Hexagonal YNbN2 from first principles

The starting structure is a calculated one, made by putting other elements into a structure from the Materials Project or the Crystallography Open Database and relaxing it with the learned potential PET-OMat.

The geometry is from r2SCAN (our DFT code, 500 eV cutoff) under symmetry constraints. Single-point runs followed with the hybrid HSE06 (our DFT code). Values from PBEsol (our DFT code) and the machine-learned potential PET-OMat-S follow a separate relaxation.

Computing times, on virtual CPUs of a shared AMD EPYC server
Method | k-points | One run
r2SCAN (our DFT code) | 13×13×3 | 20 s on 1 CPU
r2SCAN (VASP) | 13×13×3 | not given
PBEsol (our DFT code) | 13×13×3 | 15 s on 1 CPU
MS1 (VASP) | 13×13×3 | not given
r2SCAN (our DFT code, second run) | 13×13×3 | 18 s on 1 CPU
HSE06 (our DFT code) | 12×12×3 | 40 s on 4 CPUs
HISS (our DFT code) | 12×12×3 | 34 s on 4 CPUs
PET-OMat-S | n/a | under 1 s on 1 CPU
One run is the wall time to compute the 8-atom cell from scratch, at fixed geometry with those k-points, plus any analysis of its bands, orbitals and charges, which differs between methods.

The density of states is a broadened average over interpolated bands, and can be 20% or more from the value at the Fermi level itself.

Band gap (eV): r2SCAN gives 0.07, HSE06 gives 0.34, PBEsol gives 0.00
Formation energy (eV/atom): r2SCAN gives −1.659, PBEsol gives −1.632, PET-OMat-S gives −1.486
Volume per atom (Å³): r2SCAN gives 12.17, PBEsol gives 11.89, PET-OMat-S gives 12.33
Bulk modulus (GPa): PBEsol gives 253, PET-OMat-S gives 215
Density of states at E_F (states/eV per atom): PBEsol gives 0.02
Shear modulus (GPa): PBEsol gives 170, PET-OMat-S gives 152
Debye temperature from elasticity (K): PBEsol gives 695, PET-OMat-S gives 662
Highest phonon at Γ (cm⁻¹): PBEsol gives 664, PET-OMat-S gives 616

At 0 K, PBEsol finds no imaginary vibration at the zone centre.

{"space_group": "P63/mmc (No. 194)", "abc_angstrom": [3.188, 3.188, 11.061], "angles": [90, 90, 120], "sites": [["N", "4f", 0.6667, 0.3333, 0.1321], ["Y", "2a", 0, 0, 0], ["Nb", "2c", 0.3333, 0.6667, 0.25]]}